Relaxed structures: Cs2KVCl6

In Cs2KVCl6, every Cl atom was replaced by Br or I. Each began in the structure of Cs2KVCl6, and the atoms and the lattice relaxed within its symmetry.

Cs2KVCl6 (Fm-3m), spin-polarized, relaxed in TM (VASP):
{"group": "Fm-3m", "cell": {"a": 10.59}, "sites": [["Cl", "24e", 0, 0, 0.2757], ["Cs", "8c", 0.25, 0.25, 0.25], ["K", "4a", 0, 0, 0], ["V", "4b", 0, 0, 0.5]]}

Cs2KVBr6 (Fm-3m), spin-polarized, relaxed in PBEsol (VASP):
{"group": "Fm-3m", "cell": {"a": 11.161}, "sites": [["Br", "24e", 0, 0, 0.275], ["Cs", "8c", 0.25, 0.25, 0.25], ["K", "4a", 0, 0, 0], ["V", "4b", 0, 0, 0.5]]}

Cs2KVBr6 (Fm-3m), spin-polarized, relaxed in TM (VASP):
{"group": "Fm-3m", "cell": {"a": 11.162}, "sites": [["Br", "24e", 0, 0, 0.2734], ["Cs", "8c", 0.25, 0.25, 0.25], ["K", "4a", 0, 0, 0], ["V", "4b", 0, 0, 0.5]]}

Cs2KVI6 (Fm-3m), spin-polarized, unstable to distortion according to a learned potential, relaxed in PBEsol (VASP):
{"group": "Fm-3m", "cell": {"a": 11.996}, "sites": [["Cs", "8c", 0.25, 0.25, 0.25], ["I", "24e", 0, 0, 0.2726], ["K", "4a", 0, 0, 0], ["V", "4b", 0, 0, 0.5]]}

Cs2KVI6 (Fm-3m), spin-polarized, unstable to distortion according to a learned potential, relaxed in TM (VASP):
{"group": "Fm-3m", "cell": {"a": 12.001}, "sites": [["Cs", "8c", 0.25, 0.25, 0.25], ["I", "24e", 0, 0, 0.2713], ["K", "4a", 0, 0, 0], ["V", "4b", 0, 0, 0.5]]}

Cs2KVBr6 (Fm-3m), held on the lattice of Cs2KVCl6, spin-polarized, relaxed in r2SCAN (VASP):
{"group": "Fm-3m", "cell": {"a": 10.714}, "sites": [["Br", "24e", 0, 0, 0.2688], ["Cs", "8c", 0.25, 0.25, 0.25], ["K", "4a", 0, 0, 0], ["V", "4b", 0, 0, 0.5]]}

Cs2KVBr6 (Fm-3m), held on the lattice of Cs2KVCl6, spin-polarized, relaxed in PBEsol (VASP):
{"group": "Fm-3m", "cell": {"a": 10.593}, "sites": [["Br", "24e", 0, 0, 0.2689], ["Cs", "8c", 0.25, 0.25, 0.25], ["K", "4a", 0, 0, 0], ["V", "4b", 0, 0, 0.5]]}

Cs2KVBr6 (Fm-3m), held on the lattice of Cs2KVCl6, spin-polarized, relaxed in TM (VASP):
{"group": "Fm-3m", "cell": {"a": 10.591}, "sites": [["Br", "24e", 0, 0, 0.2679], ["Cs", "8c", 0.25, 0.25, 0.25], ["K", "4a", 0, 0, 0], ["V", "4b", 0, 0, 0.5]]}
